Relaxed structures: CsMnCl3

A uniaxial stress strained CsMnCl3 along [1-100]. Positive strain is tensile. The atoms and the rest of the lattice relaxed, so that the only stress is the imposed one.

CsMnCl3 (R-3m), spin-polarized, not the ground state, relaxed in PBEsol (VASP):
{"group": "R-3m", "cell": {"a": 7.203, "c": 26.948}, "sites": [["Cl", "9e", 0, 0.5, 0], ["Cl", "18h", 0.0179, 0.509, 0.2239], ["Cs", "3a", 0, 0, 0], ["Cs", "6c", 0, 0, 0.2202], ["Mn", "3b", 0, 0, 0.5], ["Mn", "6c", 0, 0, 0.3844]]}

CsMnCl3 (R-3m), -3% uniaxial strain along [1-100], spin-polarized, not the ground state, relaxed in PBEsol (VASP):
{"group": "C2/m", "cell": {"a": 12.102, "b": 7.284, "c": 9.899, "beta": 114.2}, "sites": [["Cl", "2b", 0, 0.5, 0], ["Cl", "4e", 0.25, 0.25, 0], ["Cl", "4i", 0.2191, 0.5, 0.6725], ["Cl", "8j", 0.0241, 0.2658, 0.3296], ["Cs", "2a", 0, 0, 0], ["Cs", "4i", 0.2182, 0, 0.662], ["Mn", "2d", 0, 0.5, 0.5], ["Mn", "4i", 0.1162, 0.5, 0.8454]]}

CsMnCl3 (R-3m), -1.5% uniaxial strain along [1-100], spin-polarized, not the ground state, relaxed in PBEsol (VASP):
{"group": "C2/m", "cell": {"a": 12.289, "b": 7.239, "c": 9.9, "beta": 114.54}, "sites": [["Cl", "2b", 0, 0.5, 0], ["Cl", "4e", 0.25, 0.25, 0], ["Cl", "4i", 0.217, 0.5, 0.6721], ["Cl", "8j", 0.0229, 0.2645, 0.329], ["Cs", "2a", 0, 0, 0], ["Cs", "4i", 0.2193, 0, 0.6612], ["Mn", "2d", 0, 0.5, 0.5], ["Mn", "4i", 0.1158, 0.5, 0.8462]]}

CsMnCl3 (R-3m), +1.5% uniaxial strain along [1-100], spin-polarized, not the ground state, relaxed in PBEsol (VASP):
{"group": "C2/m", "cell": {"a": 12.664, "b": 7.173, "c": 9.897, "beta": 115.14}, "sites": [["Cl", "2b", 0, 0.5, 0], ["Cl", "4e", 0.25, 0.25, 0], ["Cl", "4i", 0.2129, 0.5, 0.671], ["Cl", "8j", 0.0204, 0.2625, 0.3277], ["Cs", "2a", 0, 0, 0], ["Cs", "4i", 0.221, 0, 0.6603], ["Mn", "2d", 0, 0.5, 0.5], ["Mn", "4i", 0.1155, 0.5, 0.8477]]}

CsMnCl3 (R-3m), +3% uniaxial strain along [1-100], spin-polarized, not the ground state, relaxed in PBEsol (VASP):
{"group": "C2/m", "cell": {"a": 12.851, "b": 7.145, "c": 9.897, "beta": 115.44}, "sites": [["Cl", "2b", 0, 0.5, 0], ["Cl", "4e", 0.25, 0.25, 0], ["Cl", "4i", 0.2108, 0.5, 0.6704], ["Cl", "8j", 0.0191, 0.2618, 0.327], ["Cs", "2a", 0, 0, 0], ["Cs", "4i", 0.2215, 0, 0.6599], ["Mn", "2d", 0, 0.5, 0.5], ["Mn", "4i", 0.1154, 0.5, 0.8485]]}

CsMnCl3 (R-3m), +3% uniaxial strain along [1-100], other dimensions held, spin-polarized, not the ground state, relaxed in PBEsol (VASP):
{"group": "C2/m", "cell": {"a": 12.851, "b": 7.203, "c": 9.952, "beta": 115.5}, "sites": [["Cl", "2b", 0, 0.5, 0], ["Cl", "4e", 0.25, 0.25, 0], ["Cl", "4i", 0.2107, 0.5, 0.6714], ["Cl", "8j", 0.0191, 0.2639, 0.3272], ["Cs", "2a", 0, 0, 0], ["Cs", "4i", 0.2212, 0, 0.6603], ["Mn", "2d", 0, 0.5, 0.5], ["Mn", "4i", 0.1155, 0.5, 0.8487]]}
